Zr10MnW (P-1)

Zr10MnW was modelled from Zr5Mo (C2/m) by replacing 50% of the Mo by W in an ordered pattern, then replacing Mo by Mn.

How was it computed?
We optimised the atoms and lattice with plane-wave r2SCAN in our DFT code, keeping the symmetry. We then ran the hybrid HSE06 (our DFT code) on the result. For comparison we relaxed it with PBEsol (our DFT code).

Computing times, on virtual CPUs of a shared AMD EPYC server
Method | k-points | One run
r2SCAN (our DFT code) | 7×6×5 | 2.1 min on 2 CPUs
r2SCAN (VASP) | 7×6×5 | not given
PBEsol (our DFT code) | 7×6×5 | 2.3 min on 1 CPU
r2SCAN (our DFT code, second run) | 7×6×5 | 82 s on 2 CPUs
HSE06 (our DFT code) | 7×6×5 | 1.8 min on 12 CPUs
HSE12s (our DFT code) | 7×6×5 | 1.9 min on 12 CPUs
One run is the wall time to compute the 12-atom cell from scratch, at fixed geometry with those k-points, plus any analysis of its bands, orbitals and charges, which differs between methods.

The properties listed below are for a state with no moment on Mn. The formation energy's elemental references include antiferromagnetic fcc Mn. HSE06 tends to make a metal's bands too wide and its moments too large, so a GGA is often nearer to measurement. The density of states is a broadened average over interpolated bands, and can be 20% or more from the value at the Fermi level itself.

What does the calculation predict?
Property | Method and value
Formation energy (eV/atom) | r2SCAN gives 0.085, PBEsol gives 0.034
Volume per atom (Å³) | r2SCAN gives 21.44, PBEsol gives 20.48
Bulk modulus (GPa) | PBEsol gives 105
Density of states within 0.4 eV of E_F (states/eV per atom) | r2SCAN gives 1.18, HSE06 gives 0.93, PBEsol gives 1.28
Shear modulus (GPa) | PBEsol gives 37
Debye temperature from elasticity (K) | PBEsol gives 266

It has no band gap in r2SCAN, and the states at the Fermi level are mainly Zr d. It has none in HSE06 or HSE12s either.

What is known of its stability?
At 0 K, PBEsol finds a vibration that is very soft or unstable. In r2SCAN it is unstable against its elements.

Where are the atoms?
Triclinic, P-1 (No. 2), with a = 5.769 Å, b = 6.730 Å, c = 7.722 Å, α = 102.8°, β = 107.7°, γ = 106.8°
Zr 2i (0.008, 0.257, 0.009), 2i (0.525, 0.176, 0.189), 2i (0.524, 0.688, 0.197), 2i (0.073, 0.620, 0.364), 2i (0.080, 0.099, 0.358)
W 1h (1/2, 1/2, 1/2)
Mn 1f (1/2, 0, 1/2)